RbCaSbBr6 (P-31c)

RbCaSbBr6 was modelled from RbCaSbI6 (P312) by replacing I by Br, then rearranging the Ca and Sb atoms into a pattern of space group P-31c.

The geometry is from HSE06 (VASP, 450 eV cutoff) under symmetry constraints. Single-point runs followed with G0W0@r2SCAN (VASP).

Computing times, on virtual CPUs of a shared Intel Xeon server
Method | k-points | One run
HSE06 (VASP) | 2×2×1 | 4.5 min on 4 CPUs
r2SCAN (VASP) | 4×4×2 | 4 min on 4 CPUs
r2SCAN+rVV10 (VASP) | 4×4×2 | 16 min on 2 CPUs
HLE17 (VASP) | 4×4×2 | 37 min on 2 CPUs
PBEsol0 (VASP) | 2×2×1 | 1.9 min on 6 CPUs
G0W0@r2SCAN (VASP) | 2×2×1 | 14 min on 16 CPUs
evGW0@r2SCAN (VASP) | 2×2×1 | 16 min on 16 CPUs
One run is the wall time to compute the 18-atom cell from scratch, at fixed geometry with those k-points, plus any analysis of its bands, orbitals and charges, which differs between methods. Semilocal runs correct the energies, forces and stresses of HSE06 (VASP) for a coarse k-mesh, and a single run's time leaves them out.

The G0W0@r2SCAN gap is rough, as its basis and k-mesh aren't fully converged. Spin-orbit coupling is left out of the properties listed below, though the crystal holds Sb. The formation energy's elemental references include the Br2 molecule. The HSE06 k-mesh is coarse, which can put its gap about 0.05 eV off.

Band gap (eV): HSE06 gives 4.05, G0W0@r2SCAN gives 5.18
Formation energy (eV/atom): HSE06 gives −1.529
Volume per atom (Å³): HSE06 gives 40.37

In HSE06 the gap is nearly direct in this ordered cell; the valence edge is mainly Br p and Sb s; the conduction edge is mainly Sb p and Br p. The self-consistent evGW0@r2SCAN in the program VASP gives a band gap of 5.35 eV.

At 0 K, the machine-learned potential PET-OMat-S finds no imaginary vibration in a supercell of 72 atoms.

The crystal is trigonal (P-31c). Its primitive cell in fractional coordinates:
a, b, c = 7.432, 7.432, 15.19 Å; α, β, γ = 90°, 90°, 120°
Ca 0.3333 0.6667 0.25
Ca 0.6667 0.3333 0.75
Sb 0.3333 0.6667 0.75
Sb 0.6667 0.3333 0.25
Rb 0 0 0
Rb 0 0 0.5
Br 0.3757 0.0101 0.3572
Br 0.3655 0.9899 0.8572
Br 0.9899 0.3655 0.3572
Br 0.0101 0.3757 0.8572
Br 0.6345 0.6243 0.3572
Br 0.6243 0.6345 0.8572
Br 0.9899 0.6243 0.1428
Br 0.0101 0.6345 0.6428
Br 0.6345 0.0101 0.1428
Br 0.6243 0.9899 0.6428
Br 0.3757 0.3655 0.1428
Br 0.3655 0.3757 0.6428